Relaxed structures: In5GaAsSb5

In In5GaAsSb5, one As atom in 4 was replaced by Se or Te. All runs used one cell of 48 atoms, in which the atoms and the lattice relaxed.

In5GaAsSb5 (P3m1), relaxed in r2SCAN:
{"group": "P3m1", "cell": {"a": 4.524, "c": 22.386}, "sites": [["As", "1a", 0, 0, 0.7892], ["Ga", "1c", "2/3", "1/3", 0.1609], ["In", "1a", 0, 0, 0.3261], ["In", "1a", 0, 0, 0.6706], ["In", "1a", 0, 0, 0.997], ["In", "1c", "2/3", "1/3", 0.4983], ["In", "1c", "2/3", "1/3", 0.8242], ["Sb", "1a", 0, 0, 0.1242], ["Sb", "1a", 0, 0, 0.4527], ["Sb", "1c", "2/3", "1/3", 0.2804], ["Sb", "1c", "2/3", "1/3", 0.6247], ["Sb", "1c", "2/3", "1/3", 0.9515]]}

In5GaAsSb5 (P3m1), relaxed in PBEsol:
{"group": "P3m1", "cell": {"a": 4.503, "c": 22.234}, "sites": [["As", "1a", 0, 0, 0.7898], ["Ga", "1b", "1/3", "2/3", 0.16], ["In", "1a", 0, 0, 0.3257], ["In", "1a", 0, 0, 0.6709], ["In", "1a", 0, 0, 0.9974], ["In", "1b", "1/3", "2/3", 0.4983], ["In", "1b", "1/3", "2/3", 0.8242], ["Sb", "1a", 0, 0, 0.1248], ["Sb", "1a", 0, 0, 0.4524], ["Sb", "1b", "1/3", "2/3", 0.2801], ["Sb", "1b", "1/3", "2/3", 0.6248], ["Sb", "1b", "1/3", "2/3", 0.9517]]}

In5GaAsSb5 (P3m1), relaxed in r2SCAN+rVV10:
{"group": "P3m1", "cell": {"a": 4.499, "c": 22.282}, "sites": [["As", "1a", 0, 0, 0.7893], ["Ga", "1b", "1/3", "2/3", 0.1608], ["In", "1a", 0, 0, 0.3262], ["In", "1a", 0, 0, 0.6707], ["In", "1a", 0, 0, 0.9971], ["In", "1b", "1/3", "2/3", 0.4984], ["In", "1b", "1/3", "2/3", 0.8242], ["Sb", "1a", 0, 0, 0.1242], ["Sb", "1a", 0, 0, 0.4526], ["Sb", "1b", "1/3", "2/3", 0.2803], ["Sb", "1b", "1/3", "2/3", 0.6247], ["Sb", "1b", "1/3", "2/3", 0.9514]]}

Se substituting for As in In5GaAsSb5 (P3m1), 1 in 4, relaxed in r2SCAN:
{"group": "P3m1", "cell": {"a": 9.099, "c": 22.31}, "sites": [["As", "3d", 0.5009, 0.0019, 0.7885], ["Ga", "1c", "2/3", "1/3", 0.1605], ["Ga", "3d", 0.1667, 0.3335, 0.1603], ["In", "1a", 0, 0, 0.3249], ["In", "1a", 0, 0, 0.6671], ["In", "1a", 0, 0, 0.9974], ["In", "1c", "2/3", "1/3", 0.4969], ["In", "1c", "2/3", "1/3", 0.8257], ["In", "3d", 0.0002, 0.5001, 0.3253], ["In", "3d", 0.1664, 0.3328, 0.4974], ["In", "3d", 0.1748, 0.3496, 0.8259], ["In", "3d", 0.5002, 0.0004, 0.9978], ["In", "3d", 0.5006, 0.0011, 0.6693], ["Sb", "1a", 0, 0, 0.125], ["Sb", "1a", 0, 0, 0.4524], ["Sb", "1c", "2/3", "1/3", 0.2808], ["Sb", "1c", "2/3", "1/3", 0.6243], ["Sb", "1c", "2/3", "1/3", 0.9529], ["Sb", "3d", 0.0002, 0.5001, 0.1252], ["Sb", "3d", 0.0004, 0.5002, 0.4527], ["Sb", "3d", 0.1667, 0.3334, 0.9525], ["Sb", "3d", 0.1667, 0.3334, 0.2805], ["Sb", "3d", 0.1674, 0.3349, 0.6251], ["Se", "1a", 0, 0, 0.7901]]}

Se substituting for As in In5GaAsSb5 (P3m1), 1 in 4, relaxed in PBEsol:
{"group": "P3m1", "cell": {"a": 9.052, "c": 22.171}, "sites": [["As", "3d", 0.5011, 0.0022, 0.7887], ["Ga", "1c", "2/3", "1/3", 0.1603], ["Ga", "3d", 0.1668, 0.3335, 0.1601], ["In", "1a", 0, 0, 0.3248], ["In", "1a", 0, 0, 0.6674], ["In", "1a", 0, 0, 0.9975], ["In", "1c", "2/3", "1/3", 0.4966], ["In", "1c", "2/3", "1/3", 0.8257], ["In", "3d", 0.0002, 0.5001, 0.3253], ["In", "3d", 0.1663, 0.3325, 0.4975], ["In", "3d", 0.1745, 0.349, 0.8258], ["In", "3d", 0.5001, 0.0003, 0.9977], ["In", "3d", 0.5007, 0.0014, 0.6692], ["Sb", "1a", 0, 0, 0.1251], ["Sb", "1a", 0, 0, 0.4523], ["Sb", "1c", "2/3", "1/3", 0.2809], ["Sb", "1c", "2/3", "1/3", 0.6241], ["Sb", "1c", "2/3", "1/3", 0.953], ["Sb", "3d", 0.0002, 0.5001, 0.1252], ["Sb", "3d", 0.0007, 0.5004, 0.4528], ["Sb", "3d", 0.1667, 0.3333, 0.9526], ["Sb", "3d", 0.1668, 0.3335, 0.2805], ["Sb", "3d", 0.1674, 0.3349, 0.6252], ["Se", "1a", 0, 0, 0.7905]]}

Se substituting for As in In5GaAsSb5 (P3m1), 1 in 4, relaxed in HSE06:
{"group": "P3m1", "cell": {"a": 9.092, "c": 22.267}, "sites": [["As", "3d", 0.5014, 0.0028, 0.7894], ["Ga", "1c", "2/3", "1/3", 0.1608], ["Ga", "3d", 0.1668, 0.3336, 0.1606], ["In", "1a", 0, 0, 0.3257], ["In", "1a", 0, 0, 0.6661], ["In", "1a", 0, 0, 0.9969], ["In", "1c", "2/3", "1/3", 0.4969], ["In", "1c", "2/3", "1/3", 0.8254], ["In", "3d", 0.0002, 0.5001, 0.3257], ["In", "3d", 0.0006, 0.5003, 0.9969], ["In", "3d", 0.1665, 0.333, 0.4979], ["In", "3d", 0.1721, 0.3442, 0.8237], ["In", "3d", 0.5012, 0.0024, 0.6704], ["Sb", "1a", 0, 0, 0.1247], ["Sb", "1a", 0, 0, 0.4533], ["Sb", "1c", "2/3", "1/3", 0.2815], ["Sb", "1c", "2/3", "1/3", 0.6242], ["Sb", "1c", "2/3", "1/3", 0.9528], ["Sb", "3d", 0.0006, 0.5003, 0.4533], ["Sb", "3d", 0.1665, 0.333, 0.9517], ["Sb", "3d", 0.1666, 0.3333, 0.2812], ["Sb", "3d", 0.168, 0.336, 0.6256], ["Sb", "3d", 0.5, 0, 0.1247], ["Se", "1a", 0, 0, 0.7884]]}

Te substituting for As in In5GaAsSb5 (P3m1), 1 in 4, relaxed in r2SCAN:
{"group": "P3m1", "cell": {"a": 9.117, "c": 22.381}, "sites": [["As", "3d", 0.5013, 0.0025, 0.7886], ["Ga", "1c", "2/3", "1/3", 0.161], ["Ga", "3d", 0.1663, 0.3326, 0.1606], ["In", "1a", 0, 0, 0.3255], ["In", "1a", 0, 0, 0.6596], ["In", "1a", 0, 0, 0.9967], ["In", "1c", "2/3", "1/3", 0.4969], ["In", "1c", "2/3", "1/3", 0.8271], ["In", "3d", 0.0001, 0.5001, 0.3246], ["In", "3d", 0.1674, 0.3348, 0.496], ["In", "3d", 0.1807, 0.3613, 0.828], ["In", "3d", 0.5004, 0.0009, 0.9994], ["In", "3d", 0.5005, 0.0011, 0.6693], ["Sb", "1a", 0, 0, 0.1244], ["Sb", "1a", 0, 0, 0.4528], ["Sb", "1c", "2/3", "1/3", 0.2808], ["Sb", "1c", "2/3", "1/3", 0.6244], ["Sb", "1c", "2/3", "1/3", 0.954], ["Sb", "3d", 0.1663, 0.3327, 0.2806], ["Sb", "3d", 0.1679, 0.3359, 0.9539], ["Sb", "3d", 0.1692, 0.3384, 0.6233], ["Sb", "3d", 0.5, 0, 0.1262], ["Sb", "3d", 0.5003, 0.0007, 0.4517], ["Te", "1a", 0, 0, 0.7897]]}

Te substituting for As in In5GaAsSb5 (P3m1), 1 in 4, relaxed in PBEsol:
{"group": "P3m1", "cell": {"a": 9.069, "c": 22.243}, "sites": [["As", "3d", 0.5016, 0.0032, 0.7887], ["Ga", "1c", "2/3", "1/3", 0.1608], ["Ga", "3d", 0.1662, 0.3325, 0.1604], ["In", "1a", 0, 0, 0.3257], ["In", "1a", 0, 0, 0.6598], ["In", "1a", 0, 0, 0.9966], ["In", "1c", "2/3", "1/3", 0.4966], ["In", "1c", "2/3", "1/3", 0.8273], ["In", "3d", 0.0002, 0.5001, 0.3246], ["In", "3d", 0.1674, 0.3348, 0.4961], ["In", "3d", 0.1804, 0.3608, 0.8279], ["In", "3d", 0.5004, 0.0008, 0.9994], ["In", "3d", 0.5007, 0.0014, 0.6692], ["Sb", "1a", 0, 0, 0.1243], ["Sb", "1a", 0, 0, 0.453], ["Sb", "1c", "2/3", "1/3", 0.2808], ["Sb", "1c", "2/3", "1/3", 0.6241], ["Sb", "1c", "2/3", "1/3", 0.9542], ["Sb", "3d", 0, 0.5, 0.1263], ["Sb", "3d", 0.1662, 0.3325, 0.2807], ["Sb", "3d", 0.1679, 0.3358, 0.954], ["Sb", "3d", 0.1693, 0.3386, 0.6233], ["Sb", "3d", 0.5003, 0.0005, 0.4517], ["Te", "1a", 0, 0, 0.7899]]}

Te substituting for As in In5GaAsSb5 (P3m1), 1 in 4, relaxed in r2SCAN+rVV10:
{"group": "P3m1", "cell": {"a": 9.067, "c": 22.275}, "sites": [["As", "3d", 0.5015, 0.0031, 0.7887], ["Ga", "1c", "2/3", "1/3", 0.1609], ["Ga", "3d", 0.1663, 0.3325, 0.1605], ["In", "1a", 0, 0, 0.3257], ["In", "1a", 0, 0, 0.6597], ["In", "1a", 0, 0, 0.9967], ["In", "1c", "2/3", "1/3", 0.4968], ["In", "1c", "2/3", "1/3", 0.8272], ["In", "3d", 0.0002, 0.5001, 0.3246], ["In", "3d", 0.1675, 0.3349, 0.4961], ["In", "3d", 0.1806, 0.3611, 0.828], ["In", "3d", 0.5004, 0.0008, 0.9995], ["In", "3d", 0.5007, 0.0013, 0.6694], ["Sb", "1a", 0, 0, 0.1244], ["Sb", "1a", 0, 0, 0.4529], ["Sb", "1c", "2/3", "1/3", 0.2807], ["Sb", "1c", "2/3", "1/3", 0.6242], ["Sb", "1c", "2/3", "1/3", 0.9539], ["Sb", "3d", 0.1663, 0.3325, 0.2805], ["Sb", "3d", 0.1679, 0.3358, 0.9538], ["Sb", "3d", 0.1693, 0.3386, 0.6233], ["Sb", "3d", 0.5, 0, 0.1263], ["Sb", "3d", 0.5003, 0.0006, 0.4516], ["Te", "1a", 0, 0, 0.7897]]}

Te substituting for As in In5GaAsSb5 (P3m1), 1 in 4, relaxed in HSE06:
{"group": "P3m1", "cell": {"a": 9.119, "c": 22.324}, "sites": [["As", "3d", 0.5017, 0.0034, 0.789], ["Ga", "1c", "2/3", "1/3", 0.161], ["Ga", "3d", 0.1664, 0.3328, 0.1608], ["In", "1a", 0, 0, 0.3258], ["In", "1a", 0, 0, 0.6597], ["In", "1a", 0, 0, 0.9963], ["In", "1c", "2/3", "1/3", 0.4972], ["In", "1c", "2/3", "1/3", 0.8254], ["In", "3d", 0, 0.5, 0.3251], ["In", "3d", 0.1673, 0.3346, 0.4963], ["In", "3d", 0.1801, 0.3602, 0.8266], ["In", "3d", 0.5006, 0.0012, 0.9984], ["In", "3d", 0.5007, 0.0014, 0.6699], ["Sb", "1a", 0, 0, 0.1243], ["Sb", "1a", 0, 0, 0.4533], ["Sb", "1c", "2/3", "1/3", 0.2813], ["Sb", "1c", "2/3", "1/3", 0.6247], ["Sb", "1c", "2/3", "1/3", 0.9532], ["Sb", "3d", 0.0001, 0.5, 0.1256], ["Sb", "3d", 0.1664, 0.3328, 0.2813], ["Sb", "3d", 0.1675, 0.335, 0.9535], ["Sb", "3d", 0.1694, 0.3387, 0.6238], ["Sb", "3d", 0.5003, 0.0007, 0.4524], ["Te", "1a", 0, 0, 0.7894]]}
